Monoclinic TaMo6Cr from first principles

TaMo6Cr was built from VMo6Cr (Cmmm) by replacing V by Ta, then rearranging the Ta and Cr atoms into a pattern of space group Cm.

How was it computed?
r2SCAN: meta-GGA DFT (our DFT code), gave the structure
HSE06: hybrid DFT (our DFT code), at the r2SCAN geometry

Computing times, on virtual CPUs of a shared AMD EPYC server
Method | k-points | One run
r2SCAN (our DFT code) | 5×5×4 | 3.8 min on 2 CPUs
r2SCAN (VASP) | 5×5×4 | not given
r2SCAN+rVV10 (our DFT code) | 5×5×4 | 2.6 min on 2 CPUs
HSE06 (our DFT code) | 5×5×4 | 2.1 min on 16 CPUs
HSE12s (our DFT code) | 5×5×4 | 3.4 min on 16 CPUs
One run is the wall time to compute the 24-atom cell from scratch, at fixed geometry with those k-points, plus any analysis of its bands, orbitals and charges, which differs between methods.

The properties listed below are for a state with no moment on Cr. HSE06 tends to make a metal's bands too wide and its moments too large, so a GGA is often nearer to measurement. The density of states is a broadened average over interpolated bands, and can be 20% or more from the value at the Fermi level itself. The k-mesh alone can make changes of about 3% in the density of states, so its trend here is hardly resolved.

Where are the atoms?
The crystal is monoclinic (Cm). Its primitive cell in extended XYZ format, in Å:
24
Lattice="3.1329 -4.4324 4.4343 3.1329 4.4324 4.4343 -6.273 0 4.4394" pbc="T T T"
Ta 6.259 0 8.862
Ta -0.016 0 4.45
Ta -3.121 0 8.865
Cr 0.023 0 8.859
Cr -3.148 0 4.427
Cr 3.111 0 8.895
Mo -1.518 -2.224 8.854
Mo 1.537 2.25 4.446
Mo 1.538 2.172 8.879
Mo -1.518 2.224 8.854
Mo 1.537 -2.25 4.446
Mo 1.538 -2.172 8.879
Mo -4.687 0 6.62
Mo 1.568 0 6.736
Mo 1.581 0 11.042
Mo -1.564 0 6.643
Mo -1.564 0 11.076
Mo -1.63 0 2.246
Mo -3.129 -2.228 6.632
Mo 3.127 -2.206 6.665
Mo -0.008 2.225 6.664
Mo -3.129 2.228 6.632
Mo 3.127 2.206 6.665
Mo -0.008 -2.225 6.664

What is known of its stability?
At 0 K, PBEsol in our DFT code finds no imaginary vibration at the zone centre. In r2SCAN another ordering, of space group C2/m, lies 5 meV/atom lower.

What does the calculation predict?
Method | Formation energy (eV/atom) | Volume per atom (Å³) | Density of states within 0.4 eV of E_F (states/eV per atom)
r2SCAN | 0.017 | 15.41 | 0.54
HSE06 | n/a | n/a | 0.41

It has no band gap in r2SCAN, and the states at the Fermi level are mainly Mo d. It has none in HSE06 or HSE12s either.